Crystal record: Rb6Cr2O7 (P21/c)

The starting structure is that of K6Ti2O7 (Pc), with Ti replaced by Cr, and K replaced by Rb.

Method
VASP relaxed the atoms and the lattice in PBE+U, with PBE PAW potentials (O, Cr_pv, Rb_sv), a 520 eV cutoff, Gaussian smearing of 0.05 eV, U = 3.7 eV on Cr d and 4×3×3 k-points along the computed cell's own vectors. r2SCAN was run once at that geometry, with no U, from the same starting spins. Its potential for Cr has the 3p shell in the core. The spins are collinear and spin–orbit coupling is left out, so no moment has an orbital part. An atom's moment is the part within a sphere round it, so the atoms' moments needn't add up to the cell's. In a test, such moments on V to Ni lay typically 0.2 to 0.4 μB from measured ordered moments. In a test, a search of spin orders like the one below ended with antiparallel spins for three in four known antiferromagnets, and with parallel ones for seven in eight ferromagnets.

Computing times, on virtual CPUs of a shared Intel Xeon server
Method | k-points | Work | Runs | Total CPU time
PBE+U (VASP) | 4×3×3 | 1 cell of 30 atoms, relaxed | 7 | 11 h
r2SCAN (VASP) | 4×3×3 | 1 cell of 30 atoms, fixed geometry | 1 | 3.2 h
A total includes any relaxation, mostly from another method's geometry, and further runs for band edges, spin states, other properties or references, whose cells and meshes can differ.

The PBE+U formation energy is against the pure elements, each relaxed by the same method but with no U on Cr. It includes the fitted corrections of Wang et al. (2021) that the Materials Project uses: −0.687 eV for each O and −1.999 eV for each Cr. In a test on known compounds, such values lay typically 0.05 eV per atom from measured enthalpies, and over 0.18 in one case of ten. It doesn't show whether the crystal is stable against other compounds.

Results
Net spin moment of the 30-atom cell: PBE+U gives 0.00 μB, r2SCAN gives 0.00 μB
Formation energy: PBE+U gives −1.889 eV/atom
Volume: PBE+U gives 21.51 Å³ per atom

In PBE+U the state given has antiparallel spins that cancel, and a gap at the computed k-points. Its spins started with sizes of 4 μB on Cr. The crystal was first relaxed from a start with parallel spins, and two other patterns of signs were then tried at that geometry. The lower lay 27 meV per atom of Cr below the first state, so it was relaxed in its turn and is the one given. The first had parallel spins, with a net moment of 8.00 μB for this cell. An order that wasn't tried may lie lower. The relaxation kept the symmetry of the atoms and their starting spins. Any distortions of under 0.02 Å were then averaged out. The crystal started in the space group Pc and ended in P21/c. That change may belong to this one state at 0 K, and need not be seen in a sample.

Structure
The crystal is monoclinic (P21/c). Its 30-atom cell in POSCAR format:
Rb6Cr2O7
1.0
6.9295 0 -0.0182
0 9.583 0
-6.5986 0 9.7335
O Cr Rb
14 4 12
Direct
0.2498 0.9149 0.4914
0.812 0.5403 0.7905
0.5617 0.3387 0.5644
0.2498 0.0851 0.9914
0.0577 0.1613 0.1533
0.812 0.4597 0.2905
0.8073 0.9597 0.9272
0.8097 0.25 0.8589
0.8097 0.75 0.3589
0.3696 0.4149 0.7263
0.3696 0.5851 0.2263
0.5617 0.6613 0.0644
0.0577 0.8387 0.6533
0.8073 0.0403 0.4272
0.9913 0.1114 0.9887
0.6281 0.6114 0.229
0.9913 0.8886 0.4887
0.6281 0.3886 0.729
0.3598 0.1027 0.7827
0.3598 0.8973 0.2827
0.1043 0.2229 0.4062
0.2596 0.6027 0.435
0.2596 0.3973 0.935
0.9029 0.4584 0.0776
0.9029 0.5416 0.5776
0.1043 0.7771 0.9062
0.5151 0.7229 0.8115
0.7165 0.0416 0.6401
0.7165 0.9584 0.1401
0.5151 0.2771 0.3115

Spin moments in μB, in the same order of atoms:
PBE+U: −0.02 0.01 0.02 −0.02 −0.02 0.01 −0.01 0.00 0.00 0.02 0.02 0.02 −0.02 −0.01 1.94 −1.94 1.94 −1.94 0.00 0.00 0.00 0.00 0.00 0.00 0.00 0.00 0.00 0.00 0.00 0.00
r2SCAN: 0.01 −0.02 −0.01 0.01 0.01 −0.02 0.02 0.00 0.00 −0.01 −0.01 −0.01 0.01 0.02 1.80 −1.80 1.80 −1.80 0.00 0.00 0.00 0.00 0.00 0.00 0.00 0.00 0.00 0.00 0.00 0.00